Relaxed structures: ZrTi4N5

In ZrTi4N5, every Ti atom was replaced by V, Cr, Nb or Hf. Each began in the structure of ZrTi4N5, and the atoms and the lattice relaxed within its symmetry.

ZrCr4N5 (I4/mmm), held on the lattice of ZrTi4N5, spin-polarized, relaxed in LDA (VASP):
{"group": "I4/mmm", "cell": {"a": 3.022, "c": 21.252}, "sites": [["Cr", "4e", 0, 0, 0.1995], ["Cr", "4e", 0, 0, 0.3857], ["N", "2b", 0, 0, 0.5], ["N", "4e", 0, 0, 0.1067], ["N", "4e", 0, 0, 0.2964], ["Zr", "2a", 0, 0, 0]]}
